Au2Cu3NiIn2 (Amm2)

This crystal was built from Au2Cu3NiSn2 (Amm2; itself made from Cu3Sn by substitution) by replacing Sn by In.

Method
We optimised the atoms and lattice with plane-wave r2SCAN in our DFT code, keeping the symmetry. For comparison we relaxed it with the hybrid HSE06 (our DFT code), PBEsol (our DFT code) and the hybrid HSE12+SOC (our DFT code).

Computing times, on virtual CPUs of a shared AMD EPYC server
Method | k-points | One run
r2SCAN (our DFT code) | 8×7×7 | 1.9 min on 1 CPU
PBEsol (our DFT code) | 8×7×7 | 1.7 min on 1 CPU
MS-PBEl (VASP) | 8×7×7 | not given
r2SCAN+rVV10 (our DFT code) | 8×7×7 | 84 s on 1 CPU
HSE06 (our DFT code) | 7×6×6 | 2.1 min on 6 CPUs
HSE12+SOC (our DFT code) | 7×6×6 | 8.3 min on 16 CPUs
One run is the wall time to compute the 8-atom cell from scratch, at fixed geometry with those k-points, plus any analysis of its bands, orbitals and charges, which differs between methods.

r2SCAN: This metal's shear constants change too much with the k-mesh or smearing to give. The properties listed below are for a state with no moment on Ni. HSE06 tends to make a metal's bands too wide and its moments too large, so a GGA is often nearer to measurement. HSE12+SOC tends to make a metal's bands too wide and its moments too large, so a GGA is often nearer to measurement. HSE12 is a refit of the screened hybrid HSE06, with more exact exchange. The density of states is a broadened average over interpolated bands, and can be 20% or more from the value at the Fermi level itself.

Structure
The crystal is orthorhombic (Amm2). Its primitive cell in POSCAR format:
Au2Cu3NiIn2
1.0
4.436 0 0
0 2.797 4.922
0 -2.797 4.922
Ni Cu In Au
1 3 2 2
Direct
0.5 0.1745 0.1745
0.5 0.1506 0.684
0 0.8407 0.8407
0.5 0.684 0.1506
0.5 0.6757 0.6757
0 0.3262 0.3262
0 0.3189 0.8293
0 0.8293 0.3189

Stability
At 0 K, PBEsol finds no imaginary vibration at the zone centre, though the machine-learned potential MACE-MPA-0 finds a vibration that is very soft or unstable.

Properties
Property | r2SCAN | HSE06 | PBEsol | HSE12+SOC
Formation energy (eV/atom) | −0.035 | −0.080 | −0.044 | n/a
Volume per atom (Å³) | 15.27 | 15.53 | 14.98 | 15.41
Bulk modulus (GPa) | 133 | n/a | 141 | n/a
Density of states at E_F (states/eV per atom) | 0.36 | 0.25 | 0.37 | 0.23
Highest phonon at Γ (cm⁻¹) | n/a | n/a | 204 | n/a

It has no band gap in r2SCAN. It has none in HSE06 or HSE12+SOC either.